Relaxed structures: BiSbSe3

In BiSbSe3, every Bi atom was replaced by Sc, As or In. Each began in the structure of BiSbSe3, and the atoms and the lattice relaxed within its symmetry.

InSbSe3 (R3m), held on the lattice of BiSbSe3, relaxed in PBE+D3(BJ) (VASP):
{"group": "R3m", "cell": {"a": 4.085, "c": 28.24}, "sites": [["In", "3a", 0, 0, 0.3991], ["Sb", "3a", 0, 0, 0.603], ["Se", "3a", 0, 0, 0.0026], ["Se", "3a", 0, 0, 0.2161], ["Se", "3a", 0, 0, 0.7792]]}
